Relaxed structures: W6PtNi

In W6PtNi, every Ni atom was replaced by Al, Cu or Rh. Each began in the structure of W6PtNi, and the atoms and the lattice relaxed within its symmetry.

W6PtNi (P4/mmm), relaxed in PBEsol (VASP):
{"group": "P4/mmm", "cell": {"a": 3.921, "c": 7.769}, "sites": [["Ni", "1b", 0, 0, 0.5], ["Pt", "1a", 0, 0, 0], ["W", "1c", 0.5, 0.5, 0], ["W", "1d", 0.5, 0.5, 0.5], ["W", "4i", 0, 0.5, 0.2574]]}

W6PtAl (P4/mmm), relaxed in PBEsol (VASP):
{"group": "P4/mmm", "cell": {"a": 4.17, "c": 7.07}, "sites": [["Al", "1b", 0, 0, 0.5], ["Pt", "1a", 0, 0, 0], ["W", "1c", 0.5, 0.5, 0], ["W", "1d", 0.5, 0.5, 0.5], ["W", "4i", 0, 0.5, 0.2548]]}

W6PtCu (P4/mmm), relaxed in PBEsol (VASP):
{"group": "P4/mmm", "cell": {"a": 3.929, "c": 7.792}, "sites": [["Cu", "1b", 0, 0, 0.5], ["Pt", "1a", 0, 0, 0], ["W", "1c", 0.5, 0.5, 0], ["W", "1d", 0.5, 0.5, 0.5], ["W", "4i", 0, 0.5, 0.2556]]}

W6PtRh (P4/mmm), relaxed in r2SCAN (VASP):
{"group": "P4/mmm", "cell": {"a": 3.962, "c": 7.921}, "sites": [["Pt", "1a", 0, 0, 0], ["Rh", "1b", 0, 0, 0.5], ["W", "1c", 0.5, 0.5, 0], ["W", "1d", 0.5, 0.5, 0.5], ["W", "4i", 0, 0.5, 0.2517]]}

W6PtAl (P4/mmm), held on the lattice of W6PtNi, relaxed in r2SCAN (VASP):
{"group": "P4/mmm", "cell": {"a": 3.942, "c": 7.8}, "sites": [["Al", "1b", 0, 0, 0.5], ["Pt", "1a", 0, 0, 0], ["W", "1c", 0.5, 0.5, 0], ["W", "1d", 0.5, 0.5, 0.5], ["W", "4i", 0, 0.5, 0.2518]]}

W6PtAl (P4/mmm), held on the lattice of W6PtNi, relaxed in PBEsol (VASP):
{"group": "P4/mmm", "cell": {"a": 3.921, "c": 7.769}, "sites": [["Al", "1b", 0, 0, 0.5], ["Pt", "1a", 0, 0, 0], ["W", "1c", 0.5, 0.5, 0], ["W", "1d", 0.5, 0.5, 0.5], ["W", "4i", 0, 0.5, 0.251]]}
